Relaxed structures: PbHgSe2

In PbHgSe2, every Hg atom was replaced by Zn or Cd. Each began in the structure of PbHgSe2, and the atoms and the lattice relaxed within its symmetry.

PbZnSe2 (R-3m), unstable to distortion according to a learned potential, relaxed in r2SCAN (VASP):
{"group": "R-3m", "cell": {"a": 4.026, "c": 20.281}, "sites": [["Pb", "3b", 0, 0, 0.5], ["Se", "6c", 0, 0, 0.2642], ["Zn", "3a", 0, 0, 0]]}

PbCdSe2 (R-3m), held on the lattice of PbHgSe2, relaxed in r2SCAN (VASP):
{"group": "R-3m", "cell": {"a": 4.239, "c": 20.404}, "sites": [["Cd", "3a", 0, 0, 0], ["Pb", "3b", 0, 0, 0.5], ["Se", "6c", 0, 0, 0.2582]]}

PbCdSe2 (R-3m), held on the lattice of PbHgSe2, relaxed in PBE (VASP):
{"group": "R-3m", "cell": {"a": 4.275, "c": 20.557}, "sites": [["Cd", "3a", 0, 0, 0], ["Pb", "3b", 0, 0, 0.5], ["Se", "6c", 0, 0, 0.2581]]}
